Relaxed structures from a DFT study of interstitial Cl in AlF3 (R-3c)

They can include metastable forms and reference structures, such as a clean host or a free molecule. Learned potentials proposed many of the starting structures, and made any amorphous part.

A periodic cell (16 Al, 1 Cl and 48 F atoms, charge +4, net moment 1 μB), relaxed in DD-RSH-CAM:
65
Lattice="-4.884 -8.4593 0 -9.768 0 0 -4.884 -2.8198 -8.323" pbc="T T T"
Al -9.762 -5.629 -8.134
F -14.157 -9.842 -7.456
F -16.104 -8.179 -7.466
F -13.676 -7.319 -7.462
F -9.554 -9.808 -7.315
F -8.99 -7.134 -7.335
F -11.424 -5.528 -7.286
F -8.852 -4.25 -7.305
F -13.471 -3.732 -7.28
F -6.254 -3.388 -7.3
F -11.309 -8.043 -7.163
F -6.922 -5.78 -7.176
F -11.076 -3.073 -7.139
Al -14.642 -8.437 -6.532
Al -9.837 -8.461 -6.228
Al -7.286 -4.31 -6.212
Al -12.156 -4.16 -6.2
F -15.145 -7.134 -5.46
F -15.493 -9.533 -5.438
F -13.261 -8.657 -5.444
F -8.304 -8.914 -5.348
F -13.325 -5.201 -5.267
F -7.633 -2.765 -5.313
F -10.073 -7.083 -5.167
F -10.814 -9.514 -5.116
F -8.359 -5.208 -5.145
F -10.846 -4.63 -5.138
F -5.914 -4.619 -5.077
F -12.578 -2.787 -5.038
Al -16.785 -9.747 -4.408
Al -12.425 -9.678 -4.415
Al -14.712 -5.924 -4.379
Al -9.767 -5.648 -4.113
Cl -4.706 -2.841 -3.409
F -13.607 -6.658 -3.279
F -8.635 -1.878 -3.263
F -11.959 -8.517 -3.184
F -7.077 -8.508 -3.243
F -6.225 -6.204 -3.208
F -11.106 -2.277 -3.187
F -8.716 -6.649 -3.109
F -11.18 -6.089 -3.149
F -9.444 -4.228 -3.114
F -4.453 -1.337 -3.124
F -6.126 -2.749 -2.962
F -4.618 -4.334 -2.915
Al -7.347 -7.145 -2.125
Al -12.275 -7.018 -2.145
Al -9.684 -2.797 -2.134
F -12.618 -5.503 -1.164
F -8.21 -3.255 -1.152
F -8.47 -8.175 -1.12
F -13.325 -7.915 -1.071
F -6.025 -7.614 -1.075
F -10.917 -7.432 -1.095
F -7.621 -5.739 -1.097
F -10.761 -3.738 -1.097
F -9.92 -1.429 -1.07
F -3.473 -3.063 -0.853
F -5.818 -3.916 -0.791
F -5.392 -1.448 -0.793
Al -9.879 -8.335 -0.089
Al -7.364 -4.38 -0.103
Al -12.081 -4.202 -0.112
Al -9.762 -0.008 -0.022

A periodic cell (16 Al, 1 Cl and 48 F atoms, charge +3), relaxed in DD-RSH-CAM:
65
Lattice="-4.884 -8.4593 0 -9.768 0 0 -4.884 -2.8198 -8.323" pbc="T T T"
Al -9.759 -5.622 -8.178
F -14.2 -9.843 -7.4
F -16.073 -8.151 -7.406
F -13.65 -7.337 -7.427
F -9.553 -9.814 -7.331
F -9.004 -7.127 -7.343
F -11.454 -5.552 -7.335
F -8.876 -4.231 -7.314
F -13.504 -3.758 -7.305
F -6.285 -3.382 -7.328
F -11.297 -8.043 -7.194
F -6.92 -5.781 -7.154
F -11.101 -3.102 -7.177
Al -14.621 -8.415 -6.442
Al -9.843 -8.46 -6.241
Al -7.278 -4.312 -6.2
Al -12.188 -4.149 -6.202
F -15.523 -9.471 -5.357
F -8.283 -8.831 -5.423
F -13.232 -8.711 -5.395
F -15.049 -7.073 -5.396
F -7.644 -2.782 -5.313
F -10.82 -9.496 -5.174
F -10.099 -7.08 -5.176
F -13.295 -5.176 -5.247
F -8.382 -5.211 -5.153
F -10.848 -4.642 -5.177
F -12.537 -2.735 -5.16
F -5.926 -4.64 -5.141
Al -16.88 -9.724 -4.396
Al -12.358 -9.731 -4.372
Al -14.7 -5.822 -4.27
Al -9.79 -5.653 -4.128
F -13.607 -6.751 -3.27
F -8.645 -1.89 -3.257
F -4.292 -1.291 -3.305
F -11.918 -8.547 -3.153
F -7.082 -8.496 -3.22
F -6.307 -6.254 -3.24
F -11.204 -6.088 -3.158
Cl -4.522 -2.866 -3.18
F -11.173 -2.294 -3.183
F -8.765 -6.649 -3.094
F -9.487 -4.226 -3.131
F -6.046 -2.697 -3.092
F -4.737 -4.56 -2.989
Al -7.368 -7.128 -2.122
Al -12.277 -7.039 -2.143
Al -9.718 -2.793 -2.15
F -8.459 -8.144 -1.083
F -13.313 -7.943 -1.057
F -6.026 -7.587 -1.076
F -10.905 -7.426 -1.086
F -7.636 -5.714 -1.092
F -12.591 -5.528 -1.121
F -10.76 -3.75 -1.082
F -8.251 -3.249 -1.146
F -9.964 -1.422 -1.093
F -5.818 -3.904 -0.826
F -3.416 -3.058 -0.794
F -5.366 -1.435 -0.832
Al -9.868 -8.338 -0.07
Al -7.362 -4.34 -0.101
Al -12.07 -4.218 -0.074
Al -14.665 -8.468 -0.032

A periodic cell (16 Al, 1 Cl and 48 F atoms, charge +1), relaxed in DD-RSH-CAM:
65
Lattice="-4.884 -8.4593 0 -9.768 0 0 -4.884 -2.8198 -8.323" pbc="T T T"
Al -9.755 -11.251 -8.319
Al -12.204 -7.06 -8.286
Al -9.806 -2.823 -8.303
F -7.022 -5.589 -7.381
F -9.425 -9.857 -7.323
F -14.376 -9.834 -7.326
F -11.094 -8.009 -7.323
F -15.975 -7.93 -7.292
F -8.657 -7.497 -7.262
F -11.883 -5.61 -7.317
F -13.566 -3.758 -7.293
F -8.719 -3.741 -7.26
F -11.153 -3.216 -7.263
F -6.245 -3.228 -7.273
F -13.541 -7.464 -7.205
Al -9.753 -8.49 -6.281
Al -12.191 -4.201 -6.269
Al -7.339 -4.23 -6.3
Al -14.652 -8.448 -6.244
F -8.503 -5.31 -5.388
F -10.857 -9.458 -5.284
F -13.235 -5.201 -5.268
F -5.955 -4.752 -5.275
F -15.756 -9.399 -5.246
F -13.314 -8.953 -5.205
F -8.427 -8.914 -5.184
F -10.174 -7.131 -5.238
F -10.844 -4.686 -5.2
F -7.611 -2.857 -5.178
F -12.501 -2.826 -5.178
F -14.935 -7.059 -5.124
Al -9.821 -5.77 -4.272
Al -17.084 -9.85 -4.176
Al -12.187 -9.832 -4.189
Al -14.546 -5.593 -4.238
F -11.92 -8.372 -3.205
F -6.979 -8.39 -3.157
F -9.332 -4.108 -3.249
F -4.604 -4.147 -3.221
F -11.065 -2.314 -3.154
F -8.802 -6.784 -3.129
F -13.572 -6.507 -3.108
F -11.109 -6.01 -3.108
Cl -7.539 -4.635 -3.134
F -6.167 -2.221 -3.131
F -3.736 -1.816 -3.058
F -6.223 -5.89 -3.012
F -8.616 -1.834 -3.047
Al -12.2 -7.031 -2.088
Al -4.864 -2.78 -2.073
Al -7.422 -7.167 -1.985
Al -9.78 -2.715 -2.033
F -13.294 -8.008 -1.086
F -10.834 -7.526 -1.08
F -5.966 -7.506 -1.067
F -10.857 -3.775 -1.136
F -5.991 -3.793 -1.083
F -3.539 -3.316 -1.059
F -8.418 -8.155 -1.022
F -12.474 -5.655 -1.017
F -8.461 -3.309 -0.994
F -10.091 -1.378 -1
F -5.208 -1.444 -0.976
F -7.674 -5.792 -0.872
Al -12.201 -4.224 -0.019

A periodic cell (16 Al, 1 Cl and 48 F atoms, net moment 1 μB), relaxed in DD-RSH-CAM:
65
Lattice="-4.884 -8.4593 0 -9.768 0 0 -4.884 -2.8198 -8.323" pbc="T T T"
Al -12.211 -7.052 -8.309
F -14.373 -9.856 -7.311
F -9.479 -9.852 -7.312
F -16.007 -7.985 -7.292
F -11.112 -7.966 -7.28
F -13.557 -7.514 -7.258
F -8.677 -7.504 -7.276
F -11.95 -5.623 -7.301
F -7.057 -5.628 -7.33
F -13.556 -3.739 -7.292
F -8.671 -3.736 -7.305
F -11.121 -3.265 -7.276
F -6.223 -3.29 -7.287
Al -14.654 -8.467 -6.259
Al -9.763 -8.457 -6.261
Al -12.207 -4.219 -6.261
Al -7.329 -4.232 -6.277
F -10.868 -9.388 -5.265
F -8.496 -5.202 -5.336
F -5.942 -4.774 -5.294
F -7.576 -2.771 -5.285
F -15.747 -9.407 -5.234
F -13.317 -8.939 -5.205
F -8.421 -8.942 -5.212
F -14.904 -7.071 -5.214
F -10.062 -7.079 -5.196
F -13.287 -5.166 -5.23
F -10.877 -4.732 -5.235
F -12.477 -2.827 -5.196
Al -17.092 -9.864 -4.179
Al -12.195 -9.836 -4.191
Al -14.61 -5.661 -4.201
Al -9.794 -5.665 -4.193
F -11.989 -8.411 -3.169
F -9.715 -4.2 -3.162
F -4.666 -4.212 -3.155
F -7.076 -8.461 -3.142
F -8.704 -6.613 -3.131
F -13.516 -6.528 -3.143
F -6.109 -6.28 -3.103
F -11.118 -6.128 -3.122
Cl -7.359 -4.289 -3.132
F -11.107 -2.278 -3.118
F -6.087 -2.081 -3.13
F -8.641 -1.919 -3.109
F -3.734 -1.897 -3.095
Al -7.337 -7.084 -2.07
Al -12.208 -7.044 -2.084
Al -9.809 -2.795 -2.063
Al -4.863 -2.79 -2.073
F -13.304 -7.99 -1.066
F -8.426 -8.024 -1.066
F -10.859 -7.535 -1.053
F -3.524 -3.313 -1.06
F -5.985 -7.556 -1.03
F -12.483 -5.652 -1.028
F -10.882 -3.754 -1.048
F -5.937 -3.717 -0.977
F -8.489 -3.304 -0.972
F -10.04 -1.401 -1.033
F -5.138 -1.417 -0.998
F -7.583 -5.729 -0.927
Al -14.646 -8.451 -0.003
Al -9.77 -8.454 -0.002
Al -2.449 -4.234 -0.004

A periodic cell (16 Al, 1 Cl and 48 F atoms, charge -1), relaxed in DD-RSH-CAM:
65
Lattice="-4.884 -8.4593 0 -9.768 0 0 -4.884 -2.8198 -8.323" pbc="T T T"
Al -9.784 -2.852 -8.308
F -7.051 -5.602 -7.616
F -6.236 -3.427 -7.528
F -8.787 -7.598 -7.372
F -9.567 -9.952 -7.292
F -14.513 -9.846 -7.332
F -11.21 -8.069 -7.273
F -16.081 -7.971 -7.268
F -13.63 -7.52 -7.313
F -11.96 -5.684 -7.308
F -13.581 -3.821 -7.312
F -11.178 -3.313 -7.302
F -8.778 -3.78 -7.181
Al -14.716 -8.447 -6.253
Al -12.231 -4.278 -6.257
Al -9.834 -8.522 -6.249
Al -7.276 -3.895 -6.208
F -7.476 -2.113 -6.171
Cl -8.121 -5.82 -5.351
F -5.759 -4.581 -5.438
F -8.413 -8.929 -5.262
F -15.786 -9.421 -5.216
F -13.407 -8.843 -5.156
F -15.007 -7.022 -5.229
F -13.243 -5.242 -5.172
F -10.845 -4.746 -5.241
F -12.523 -2.857 -5.228
F -10.736 -9.483 -5.059
F -10.313 -7.188 -5.142
F -7.532 -3.382 -4.484
Al -7.393 -1.557 -4.313
Al -4.953 -5.616 -4.218
Al -2.493 -1.434 -4.19
Al -9.903 -5.776 -4.112
F -12.068 -8.456 -3.216
F -7.113 -8.474 -3.152
F -6.341 -6.093 -3.161
F -9.551 -4.312 -3.18
F -4.758 -4.183 -3.224
F -11.19 -2.397 -3.161
F -8.793 -1.877 -3.205
F -3.844 -1.884 -3.151
F -13.689 -6.547 -3.083
F -11.284 -6.086 -3.123
F -6.291 -2.188 -2.962
F -8.897 -6.72 -2.933
Al -9.794 -2.885 -2.157
Al -12.279 -7.125 -2.124
Al -7.373 -7.087 -2.085
Al -4.942 -2.827 -2.098
F -10.859 -3.888 -1.163
F -3.566 -3.45 -1.211
F -13.288 -8.068 -1.05
F -10.858 -7.64 -1.133
F -5.937 -7.539 -1.14
F -8.425 -3.35 -1.106
F -10.014 -1.467 -1.138
F -8.364 -8.055 -0.955
F -12.483 -5.758 -1.005
F -7.629 -5.692 -1.035
F -5.995 -3.815 -1.041
F -5.077 -1.495 -0.95
Al -12.248 -4.257 -0.066
Al -9.767 -0.062 -0.077
Al -7.364 -4.273 -0.019

A periodic cell (16 Al and 48 F atoms), relaxed in HSE06:
64
Lattice="-4.884 -8.4593 0 -9.768 0 0 -4.884 -2.8198 -8.323" pbc="T T T"
F -14.228 -9.874 -7.3
F -9.358 -9.882 -7.295
F -16.072 -8.125 -7.302
F -11.194 -8.124 -7.293
F -13.634 -7.406 -7.302
F -8.748 -7.423 -7.311
F -11.783 -5.652 -7.297
F -6.912 -5.663 -7.286
F -13.613 -3.888 -7.312
F -8.738 -3.89 -7.307
F -11.174 -3.181 -7.29
F -6.292 -3.2 -7.3
Al -14.645 -8.468 -6.258
Al -9.762 -8.474 -6.255
Al -12.201 -4.24 -6.26
Al -7.319 -4.241 -6.263
F -15.66 -9.533 -5.216
F -10.77 -9.527 -5.208
F -13.214 -8.814 -5.218
F -8.325 -8.821 -5.223
F -15.06 -7.057 -5.216
F -10.159 -7.056 -5.227
F -13.227 -5.299 -5.231
F -8.343 -5.282 -5.219
F -10.785 -4.594 -5.208
F -5.903 -4.596 -5.212
F -12.614 -2.831 -5.223
F -7.722 -2.821 -5.231
Al -14.646 -5.653 -4.181
Al -9.76 -5.65 -4.178
Al -12.198 -1.425 -4.179
Al -7.314 -1.421 -4.177
F -8.73 -6.707 -3.152
F -8.749 -1.775 -3.154
F -11.796 -8.48 -3.121
F -6.903 -8.473 -3.14
F -13.617 -6.708 -3.148
F -11.177 -6.016 -3.139
F -6.294 -6.003 -3.127
F -9.353 -4.245 -3.131
F -4.468 -4.244 -3.137
F -11.186 -2.485 -3.136
F -6.309 -2.482 -3.135
F -3.859 -1.774 -3.138
Al -12.199 -7.06 -2.096
Al -7.319 -7.062 -2.099
Al -9.759 -2.83 -2.1
Al -4.877 -2.831 -2.099
F -13.227 -8.103 -1.058
F -8.343 -8.117 -1.068
F -12.605 -5.641 -1.068
F -7.73 -5.649 -1.058
F -5.89 -3.894 -1.054
F -8.327 -3.176 -1.065
F -3.451 -3.178 -1.056
F -10.16 -1.413 -1.067
F -5.288 -1.423 -1.054
F -10.784 -7.413 -1.042
F -5.903 -7.41 -1.047
F -10.765 -3.882 -1.045
Al -12.199 -4.239 -0.02
Al -7.318 -4.239 -0.016
Al -9.76 -0.009 -0.016
Al -4.872 -0.01 -0.016

A periodic cell (16 Al, 1 Cl and 48 F atoms, charge +5), relaxed in HSE06:
65
Lattice="-4.884 -8.4593 0 -9.768 0 0 -4.884 -2.8198 -8.323" pbc="T T T"
Al -9.769 -11.261 -8.31
Al -9.672 -5.68 -8.236
F -14.048 -9.869 -7.406
F -16.067 -8.244 -7.435
F -13.666 -7.209 -7.44
F -11.341 -8.189 -7.259
F -8.975 -7.129 -7.346
F -11.358 -5.682 -7.334
F -8.847 -4.244 -7.338
F -6.292 -3.305 -7.28
F -9.391 -9.826 -7.234
F -6.848 -5.794 -7.223
F -13.512 -3.794 -7.198
F -11.123 -3.129 -7.152
Al -14.572 -8.422 -6.506
Al -9.893 -8.432 -6.263
Al -12.11 -4.396 -6.334
Al -7.261 -4.329 -6.199
F -15.448 -9.648 -5.436
F -8.265 -8.704 -5.371
F -13.218 -8.568 -5.384
F -15.239 -7.209 -5.316
F -13.23 -5.378 -5.344
F -10.872 -9.487 -5.191
F -10.211 -7.035 -5.216
F -8.371 -5.286 -5.19
F -7.686 -2.813 -5.217
F -5.877 -4.676 -5.141
F -10.876 -4.526 -5.103
F -4.402 -2.773 -4.734
Al -16.746 -9.299 -4.451
Al -12.437 -9.699 -4.378
Al -14.676 -5.889 -4.289
Al -9.765 -5.655 -4.103
F -12.134 -2.391 -3.743
F -9.378 -9.555 -3.263
F -8.883 -1.765 -3.296
F -13.614 -6.812 -3.245
F -8.682 -6.777 -3.184
F -4.216 -4.372 -3.173
Cl -4.37 -2.677 -3.208
F -11.881 -8.631 -3.09
F -6.7 -8.437 -3.057
F -11.181 -6.056 -3.112
F -6.228 -6.016 -3.091
F -9.345 -4.183 -3.122
F -5.902 -2.831 -3.055
Al -12.245 -7.081 -2.106
Al -7.313 -7.051 -2.048
Al -9.475 -2.824 -1.999
F -10.663 -3.815 -1.159
F -8.367 -8.224 -1.106
F -10.828 -7.409 -1.063
F -12.644 -5.565 -1.116
F -7.855 -5.645 -1.13
F -8.008 -3.073 -1.101
F -10.062 -1.436 -1.086
F -13.26 -8.047 -1.016
F -5.969 -7.385 -0.936
F -5.717 -4.033 -0.881
F -3.351 -3.064 -0.922
F -5.375 -1.491 -0.865
Al -9.808 -8.372 -0.061
Al -7.303 -4.381 -0.108
Al -11.999 -4.254 -0.131

A periodic cell (16 Al, 1 Cl and 48 F atoms, charge +2, net moment 1 μB), relaxed in HSE06:
65
Lattice="-4.884 -8.4593 0 -9.768 0 0 -4.884 -2.8198 -8.323" pbc="T T T"
Al -9.739 -11.243 -8.291
Al -12.203 -7.05 -8.262
Al -9.824 -2.827 -8.3
F -6.903 -5.598 -7.362
F -14.25 -9.853 -7.315
F -9.257 -9.874 -7.295
F -16.051 -8.06 -7.292
F -11.156 -8.145 -7.338
F -8.736 -7.397 -7.272
F -11.739 -5.6 -7.334
F -13.651 -3.903 -7.292
F -11.252 -3.081 -7.292
F -6.309 -3.098 -7.255
F -13.609 -7.366 -7.225
F -8.805 -3.864 -7.245
Al -14.661 -8.456 -6.252
Al -9.748 -8.51 -6.285
Al -12.194 -4.185 -6.297
Al -7.331 -4.224 -6.325
F -10.788 -9.579 -5.265
F -8.418 -5.395 -5.33
F -13.104 -5.332 -5.276
F -15.694 -9.499 -5.221
F -13.251 -8.835 -5.213
F -8.369 -8.783 -5.169
F -10.307 -7.152 -5.246
F -5.898 -4.648 -5.243
F -10.76 -4.547 -5.243
F -7.737 -2.877 -5.154
F -12.631 -2.832 -5.183
F -15.053 -7.047 -5.142
Al -9.879 -5.769 -4.344
Al -14.479 -5.608 -4.285
Al -7.332 -9.854 -4.181
Al -12.2 -9.819 -4.202
F -9.251 -4.129 -3.266
F -11.789 -8.41 -3.182
F -4.495 -4.182 -3.209
F -6.902 -8.391 -3.128
F -13.628 -6.633 -3.118
F -8.699 -6.608 -3.13
F -11.145 -5.942 -3.136
Cl -7.518 -4.566 -3.13
F -11.143 -2.429 -3.143
F -6.286 -2.428 -3.132
F -8.702 -1.756 -3.057
F -3.833 -1.723 -3.082
F -6.277 -5.839 -2.997
Al -12.195 -7.047 -2.082
Al -4.846 -2.785 -2.061
Al -9.828 -2.658 -1.981
Al -7.387 -7.212 -1.917
F -13.231 -8.125 -1.079
F -10.747 -7.409 -1.096
F -10.788 -3.871 -1.12
F -5.948 -3.91 -1.109
F -3.468 -3.204 -1.052
F -8.367 -8.276 -1.015
F -5.885 -7.364 -1.024
F -12.589 -5.652 -1.041
F -8.402 -3.203 -1.022
F -5.345 -1.443 -0.996
F -10.273 -1.328 -0.989
F -7.79 -5.759 -0.932
Al -12.204 -4.236 -0.011

A periodic cell (16 Al, 1 Cl and 48 F atoms, charge -1), relaxed in HSE06:
65
Lattice="-4.884 -8.4593 0 -9.768 0 0 -4.884 -2.8198 -8.323" pbc="T T T"
Al -12.223 -7.085 -8.28
Al -9.751 -2.87 -8.296
Al -14.589 -2.842 -8.239
F -15.959 -8.071 -7.399
F -6.865 -5.634 -7.358
F -14.22 -9.925 -7.261
F -11.088 -8.133 -7.311
F -8.727 -3.93 -7.28
F -9.299 -9.908 -7.249
F -8.638 -7.502 -7.183
F -11.739 -5.696 -7.207
F -13.575 -3.869 -7.163
F -11.15 -3.216 -7.211
F -6.272 -3.177 -7.199
F -13.527 -7.502 -7.133
Al -9.736 -8.555 -6.19
Al -14.678 -8.501 -6.23
Al -12.16 -4.292 -6.167
Al -7.315 -4.286 -6.235
F -15.874 -9.425 -5.377
F -8.319 -5.516 -5.365
F -10.884 -9.583 -5.238
F -10.235 -7.179 -5.185
F -15.066 -7.063 -5.194
F -13.213 -5.361 -5.156
F -10.73 -4.737 -5.19
F -5.92 -4.638 -5.16
F -7.771 -2.874 -5.193
F -8.417 -8.95 -5.093
F -13.343 -8.905 -5.095
F -12.607 -2.942 -5.069
Al -9.709 -5.829 -4.202
Al -14.647 -5.693 -4.127
Al -7.374 -1.454 -4.109
Al -12.113 -1.55 -3.994
F -10.547 -2.625 -3.873
F -6.805 -8.402 -3.227
F -8.742 -6.961 -3.154
F -4.031 -1.807 -3.172
F -11.728 -8.464 -3.135
F -13.608 -6.754 -3.099
F -11.134 -6.036 -3.091
F -6.284 -6.025 -3.053
F -4.484 -4.282 -3.095
F -6.359 -2.521 -3.115
Cl -8.727 -4.33 -2.997
F -8.677 -1.583 -2.875
F -11.75 -2.015 -2.213
Al -12.171 -7.094 -2.064
Al -7.299 -7.137 -2.057
Al -4.937 -2.854 -2.074
Al -9.997 -2.654 -2.129
F -10.845 -3.931 -1.151
F -5.997 -3.914 -1.084
F -8.316 -8.215 -1.033
F -13.164 -8.124 -0.98
F -5.861 -7.495 -1.015
F -10.751 -7.436 -1.007
F -12.614 -5.686 -1.041
F -5.332 -1.446 -1.01
F -7.7 -5.793 -0.915
F -3.626 -3.294 -0.934
F -8.422 -3.167 -0.762
F -10.043 -1.444 -0.828
Al -12.204 -4.254 -0.019

A periodic cell (16 Al, 1 Cl and 48 F atoms, charge +2, net moment 1 μB), relaxed in DD-RSH-CAM:
65
Lattice="-4.884 -8.4593 0 -9.768 0 0 -4.884 -2.8198 -8.323" pbc="T T T"
Al -9.74 -11.241 -8.296
Al -12.2 -7.052 -8.264
Al -9.83 -2.828 -8.301
F -7.022 -5.584 -7.385
F -9.382 -9.869 -7.305
F -14.374 -9.839 -7.331
F -11.093 -8.037 -7.335
F -15.976 -7.931 -7.292
F -8.662 -7.498 -7.256
F -11.847 -5.606 -7.322
F -13.589 -3.795 -7.292
F -11.185 -3.187 -7.282
F -6.26 -3.193 -7.267
F -13.537 -7.461 -7.201
F -8.744 -3.756 -7.249
Al -9.745 -8.515 -6.284
Al -12.191 -4.185 -6.292
Al -7.335 -4.222 -6.322
Al -14.659 -8.456 -6.248
F -10.856 -9.484 -5.279
F -8.47 -5.318 -5.342
F -13.176 -5.227 -5.281
F -5.952 -4.746 -5.263
F -15.757 -9.395 -5.23
F -13.317 -8.96 -5.207
F -8.427 -8.9 -5.163
F -10.187 -7.16 -5.24
F -10.817 -4.643 -5.222
F -7.633 -2.886 -5.152
F -12.512 -2.832 -5.182
F -14.937 -7.054 -5.12
Al -9.867 -5.781 -4.342
Al -14.495 -5.588 -4.287
Al -17.089 -9.862 -4.178
Al -12.194 -9.833 -4.195
F -9.201 -4.175 -3.252
F -11.925 -8.389 -3.203
F -4.615 -4.175 -3.224
F -11.053 -2.343 -3.158
F -6.999 -8.39 -3.126
F -8.673 -6.564 -3.13
F -13.6 -6.512 -3.104
F -11.095 -6.026 -3.138
Cl -7.522 -4.572 -3.131
F -6.221 -2.314 -3.131
F -3.747 -1.83 -3.061
F -6.344 -5.819 -3.011
F -8.636 -1.854 -3.041
Al -12.207 -7.041 -2.085
Al -4.861 -2.786 -2.069
Al -9.802 -2.662 -1.979
Al -7.404 -7.208 -1.918
F -13.291 -8.021 -1.081
F -10.82 -7.519 -1.102
F -10.851 -3.774 -1.142
F -6.008 -3.826 -1.111
F -3.543 -3.324 -1.058
F -8.434 -8.177 -1.021
F -5.939 -7.461 -1.045
F -12.468 -5.655 -1.033
F -8.46 -3.299 -1.002
F -5.229 -1.455 -0.982
F -10.146 -1.337 -0.984
F -7.696 -5.767 -0.92
Al -12.205 -4.233 -0.015

A periodic cell (16 Al, 1 Cl and 48 F atoms, net moment 1 μB), relaxed in DD-RSH-CAM:
65
Lattice="-4.884 -8.4593 0 -9.768 0 0 -4.884 -2.8198 -8.323" pbc="T T T"
F -15.957 -7.996 -7.365
F -8.755 -7.578 -7.419
F -7.107 -5.58 -7.373
F -14.401 -9.884 -7.285
F -9.538 -9.875 -7.315
F -11.163 -7.994 -7.276
F -13.566 -7.539 -7.347
F -11.955 -5.643 -7.292
F -13.572 -3.753 -7.276
F -8.693 -3.733 -7.294
F -11.137 -3.295 -7.316
F -6.235 -3.285 -7.313
Al -14.616 -8.463 -6.271
Al -9.803 -8.469 -6.274
Al -12.204 -4.23 -6.26
Al -7.324 -4.183 -6.282
F -13.277 -8.997 -5.251
F -10.864 -9.383 -5.201
F -15.749 -9.343 -5.188
F -8.493 -9.133 -5.243
F -14.613 -7.05 -5.212
F -10.078 -7.05 -5.212
Cl -7.394 -7.048 -5.212
F -13.276 -5.104 -5.174
F -8.492 -4.969 -5.182
F -5.979 -4.754 -5.237
F -10.864 -4.717 -5.224
F -12.409 -2.84 -5.2
F -7.526 -2.801 -5.224
Al -14.616 -5.636 -4.153
Al -9.804 -5.631 -4.151
Al -7.32 -1.41 -4.165
Al -12.209 -1.458 -4.143
F -11.956 -8.457 -3.133
F -7.107 -8.521 -3.052
F -13.565 -6.561 -3.078
F -11.163 -6.106 -3.149
F -6.189 -6.104 -3.06
F -9.538 -4.226 -3.11
F -4.632 -4.216 -3.14
F -11.119 -2.356 -3.112
F -6.253 -2.346 -3.108
F -8.689 -1.888 -3.149
F -3.81 -1.908 -3.13
F -8.755 -6.522 -3.007
Al -12.206 -7.054 -2.083
Al -7.329 -7.049 -2.067
Al -9.757 -2.819 -2.083
Al -4.891 -2.823 -2.085
F -10.836 -7.519 -1.07
F -5.959 -7.537 -1.059
F -12.454 -5.64 -1.063
F -8.386 -3.282 -1.07
F -3.517 -3.297 -1.088
F -10.015 -1.41 -1.051
F -5.149 -1.41 -1.051
F -13.27 -7.998 -1.031
F -8.401 -7.983 -1.014
F -7.57 -5.639 -1.038
F -5.952 -3.762 -1.031
F -10.843 -3.743 -1.042
Al -14.641 -8.462 -0.019
Al -9.775 -8.457 -0.017
Al -12.213 -4.231 -0.035
Al -7.322 -4.226 -0.019

A periodic cell (16 Al, 1 Cl and 48 F atoms, charge +2, atomic moments summing to 0.9 μB), relaxed in r2SCAN:
65
Lattice="-4.884 -8.4593 0 -9.768 0 0 -4.884 -2.8198 -8.323" pbc="T T T"
Al -17.082 -7.05 -8.316
F -13.559 -3.979 -7.392
F -14.223 -9.879 -7.251
F -11.201 -8.174 -7.312
F -16.076 -8.108 -7.27
F -8.741 -7.388 -7.274
F -11.678 -5.744 -7.295
F -8.872 -3.923 -7.334
F -6.317 -3.216 -7.289
F -11.214 -3.134 -7.291
F -9.339 -9.91 -7.229
F -13.631 -7.365 -7.25
F -6.909 -5.636 -7.22
Al -12.106 -4.354 -6.39
Al -9.769 -8.403 -6.266
Al -7.494 -4.206 -6.34
Al -14.648 -8.446 -6.248
F -7.733 -2.783 -5.251
F -12.691 -2.698 -5.321
F -15.691 -9.489 -5.183
F -10.803 -9.488 -5.191
F -13.246 -8.769 -5.158
F -15.085 -6.993 -5.191
F -10.205 -7.012 -5.226
F -8.355 -5.259 -5.199
F -13.268 -5.215 -5.19
F -10.822 -4.532 -5.192
Cl -4.702 -3.132 -5.195
F -8.376 -8.792 -5.131
F -5.97 -4.46 -5.06
Al -12.26 -9.842 -4.116
Al -9.781 -5.637 -4.134
Al -7.264 -9.711 -4.041
Al -14.599 -5.792 -3.995
F -11.204 -2.475 -3.163
F -6.285 -2.506 -3.152
F -11.744 -8.486 -3.072
F -13.608 -6.855 -3.089
F -8.753 -6.725 -3.133
F -11.227 -5.978 -3.134
F -6.332 -5.957 -3.09
F -9.359 -4.233 -3.112
F -8.771 -1.763 -3.108
F -3.825 -1.777 -3.092
F -6.817 -8.379 -3.045
F -4.428 -4.344 -2.993
Al -9.774 -2.831 -2.067
Al -12.16 -7.056 -2.04
Al -7.356 -7.014 -2.026
Al -4.889 -2.823 -2.004
F -10.214 -1.384 -1.079
F -5.354 -1.378 -1.062
F -13.187 -8.114 -1.012
F -8.324 -8.142 -1.029
F -10.734 -7.317 -1.03
F -5.898 -7.331 -0.993
F -12.636 -5.631 -1.044
F -7.835 -5.641 -1.031
F -10.793 -3.864 -1.03
F -5.915 -3.919 -1.049
F -8.341 -3.151 -1.016
F -3.464 -3.128 -0.981
Al -14.646 -8.458 -0.054
Al -9.785 -8.415 -0.032
Al -7.346 -4.277 -0.021
